Trigonal Ag2MgC2O6 from first principles

This crystal was derived from Na2MgC2O6 (R-3) by replacing Na by Ag.

Method
We optimised the atoms and lattice with plane-wave PBEsol in VASP, keeping the symmetry. We then ran the hybrid HSE06 (VASP) on the result. For comparison we relaxed it with the machine-learned potential MACE-MPA-0 and LAK (VASP).

Computing times, on virtual CPUs of a shared server
Method | k-points | One run
PBEsol (VASP) | 6×6×6 | 2.3 min on 1 CPU
LAK (VASP) | 6×6×6 | 3.7 min on 4 CPUs
HSE06 (VASP) | 3×3×3 | 6.8 min on 4 CPUs
MACE-MPA-0 | n/a | under 1 s on 1 CPU
One run is the wall time to compute the 11-atom cell from scratch, at fixed geometry with those k-points, plus any analysis of its bands, orbitals and charges, which differs between methods.

The formation energy's elemental references include diamond-cubic C.

Structure
The crystal is trigonal, R-3 (No. 148, hexagonal axes), with a = 4.952 Å, c = 16.946 Å. Its sites are C 6c (0, 0, 0.4044); O 18f (0.1085, 0.3797, 0.0720); Ag 6c (0, 0, 0.1958); Mg 3a (0, 0, 0). Mg has 6 O at 2.07 Å; Ag has 3 O at 2.36 Å; C has 3 O at 1.29 Å.

Properties
Band gap (eV): PBEsol gives 1.31, HSE06 gives 3.23, LAK gives 1.97
Formation energy (eV/atom): PBEsol gives −1.362, MACE-MPA-0 gives −1.463
Volume per atom (Å³): PBEsol gives 10.90, MACE-MPA-0 gives 11.70, LAK gives 11.32
Mean static permittivity: PBEsol gives 9.6
Harmonic-mean electron mass (m_e): PBEsol gives 0.593
Long-wavelength refractive index: PBEsol gives 1.93
Highest TO phonon at Γ (cm⁻¹): PBEsol gives 1385, MACE-MPA-0 gives 1355

In PBEsol the gap is indirect; the valence edge is mainly O p and Ag d.

Stability
At 0 K, PBEsol finds almost no stiffness against one strain.